Crystal record: NbGaN2 (P3m1)

This crystal was modelled from NbAlN2 (P3m1; itself made from NbN by substitution) by replacing Al by Ga.

Structure relaxed by PBEsol in our DFT code. Relaxed separately: the hybrid HSE06 (our DFT code).

Computing times, on virtual CPUs of a shared AMD EPYC server
Method | k-points | One run
PBEsol (our DFT code) | 13×13×6 | 25 s on 1 CPU
r2SCAN (our DFT code) | 13×13×6 | 32 s on 1 CPU
MS-PBEl (VASP) | 13×13×6 | not given
HSE06 (our DFT code) | 11×11×5 | 63 s on 2 CPUs
HISS+SOC (our DFT code) | 11×11×5 | 1.9 min on 8 CPUs
RPA@r2SCAN (VASP) | n/a | not given
PBEsol+DMFT (w2dynamics) | 22×22×12 | not given
One run is the wall time to compute the 4-atom cell from scratch, at fixed geometry with those k-points, plus any analysis of its bands, orbitals and charges, which differs between methods. The RPA's time for a cell covers about twenty starts of its program, on the primitive cell and several k-meshes, which count as one run. DMFT's k-points and times are for primitive cells, which can have fewer atoms, and one run covers its bands and all the iterations of its loop.

The plasma energy is the unscreened one, from the bands' slopes on the Fermi surface, which was sampled on a fine grid of its own, and not on the k-mesh. It is not the plasmon's energy, which is shifted by transitions between bands. Among metals that have been measured, Drude fits to optical data mostly come within 10% of such values for simple and noble metals. They are up to about 40% lower for transition metals and their compounds, and lower still for strongly correlated ones. The mean over directions is a root mean square. The product ρλ of resistivity and mean free path follows from the Fermi surface alone, which was sampled on a fine grid of its own, and not on the k-mesh. It assumes one mean free path λ for all electrons, and gives neither ρ nor λ by itself. The smaller it is, the less resistivity a thin film's or wire's surfaces add. As a guide to real films it is rough: among metals that have been measured, fits to resistivity against thickness match it for some, and are larger for most, at times tenfold. The mean over directions is a harmonic one. HSE06 tends to make a metal's bands too wide and its moments too large, so a GGA is often nearer to measurement.

data_NbGaN2
_symmetry_space_group_name_H-M 'P3m1'
_symmetry_Int_Tables_number 156
_cell_length_a 3.173
_cell_length_b 3.173
_cell_length_c 5.669
_cell_angle_alpha 90
_cell_angle_beta 90
_cell_angle_gamma 120
loop_
_atom_site_label
_atom_site_fract_x
_atom_site_fract_y
_atom_site_fract_z
N1 0.3333 0.6667 0.3918
N2 0.6667 0.3333 0.8543
Ga1 0.6667 0.3333 0.5031
Nb1 0.3333 0.6667 0.0207

At 0 K, PBEsol finds an imaginary vibration in a supercell of 200 atoms, which may only come from too few k-points, though PBEsol in the program VASP finds no imaginary vibration at the zone centre. The RPA's numerical error is about 5 meV per atom in a crystal with a clear gap and 15 in one without, or at times three times that, so it doesn't resolve smaller differences. In RPA@r2SCAN (VASP), at the PBEsol geometry and so with some strain energy, this crystal's formation energy from the elements is −0.433 eV/atom.

Formation energy (eV/atom): PBEsol gives −0.522, HSE06 gives −0.433
Volume per atom (Å³): PBEsol gives 12.36, HSE06 gives 12.38
Drude plasma energy (mean over directions), in eV: PBEsol gives 3.67
Resistivity times mean free path, ρλ (mean over directions), in 10⁻¹⁶ Ω m²: PBEsol gives 15.5

It has no band gap in PBEsol, and the states at the Fermi level are mainly Nb d. It has none in HSE06 or HISS+SOC either. In VASP, PBEsol gives a formation energy of −0.564 eV/atom. Dynamical mean-field theory (PBEsol+DMFT in w2dynamics; U = 3.1 eV and J = 0.48 eV on Nb d; a static U of 6 eV on N p) describes the paramagnet at 600 K. Such results depend on U and J, and some true Mott insulators stay metals. The paramagnet is a Fermi liquid. It has a mass enhancement of 1.1 and no large unscreened d moment.